Crystal record: Hf3MnIr2 (P4/mmm)

The starting structure is a calculated one from the Alexandria database (agm005721862).

r2SCAN: meta-GGA DFT (our DFT code), gave the structure
PBEsol: plane-wave DFT (our DFT code), relaxed for itself
PBEsol+SOC: plane-wave DFT (VASP), at the r2SCAN geometry
PET-OMat-S: machine-learned potential, relaxed for itself

Computing times, on virtual CPUs of a shared AMD EPYC server
Method | k-points | One run
r2SCAN (our DFT code) | 12×12×4 | 76 s on 1 CPU
r2SCAN (VASP) | 12×12×4 | not given
PBEsol (our DFT code) | 12×12×4 | 47 s on 1 CPU
PBEsol+SOC (VASP) | 12×12×4 | not given
r2SCAN+rVV10 (our DFT code) | 12×12×4 | 39 s on 1 CPU
mBEEF (VASP) | 12×12×4 | not given
HSE06 (our DFT code) | 11×11×4 | 1.7 min on 8 CPUs
HSE03 (our DFT code) | 11×11×4 | 43 s on 8 CPUs
PET-OMat-S | n/a | under 1 s on 1 CPU
PBEsol+DMFT (w2dynamics) | 10×10×4 | not given
One run is the wall time to compute the 6-atom cell from scratch, at fixed geometry with those k-points, plus any analysis of its bands, orbitals and charges, which differs between methods. DMFT's k-points and times are for primitive cells, which can have fewer atoms, and one run covers its bands and all the iterations of its loop.

The properties listed below are for a state with no moment on Mn. The formation energy's elemental references include antiferromagnetic fcc Mn. The density of states is a broadened average over interpolated bands, and can be 20% or more from the value at the Fermi level itself.

The crystal is tetragonal (P4/mmm). Its primitive cell in POSCAR format:
Hf3MnIr2
1.0
3.2558 0 0
0 3.2558 0
0 0 9.4935
Mn Hf Ir
1 3 2
Direct
0.5 0.5 0.5
0 0 0
0 0 0.3416
0 0 0.6584
0.5 0.5 0.1661
0.5 0.5 0.8339

Property | r2SCAN | PBEsol | PBEsol+SOC | PET-OMat-S
Formation energy (eV/atom) | −0.715 | −0.682 | n/a | −0.733
Volume per atom (Å³) | 16.77 | 16.43 | n/a | 16.96
Bulk modulus (GPa) | n/a | 210 | n/a | 185
Density of states at E_F (states/eV per atom) | 0.38 | 0.43 | 0.46 | n/a
Highest phonon at Γ (cm⁻¹) | n/a | 227 | n/a | 222

It has no band gap in r2SCAN, and the states at the Fermi level are mainly Hf d and Ir d. It has none in HSE06 or HSE03 either. Dynamical mean-field theory (PBEsol+DMFT in w2dynamics; U = 6 eV and J = 0.76 eV on Mn d) describes the paramagnet at 600 K. Such results depend on U and J. The paramagnet is a Fermi liquid. It has a mass enhancement of 1.0 and no large unscreened d moment.

At 0 K, PBEsol finds no imaginary vibration at the zone centre.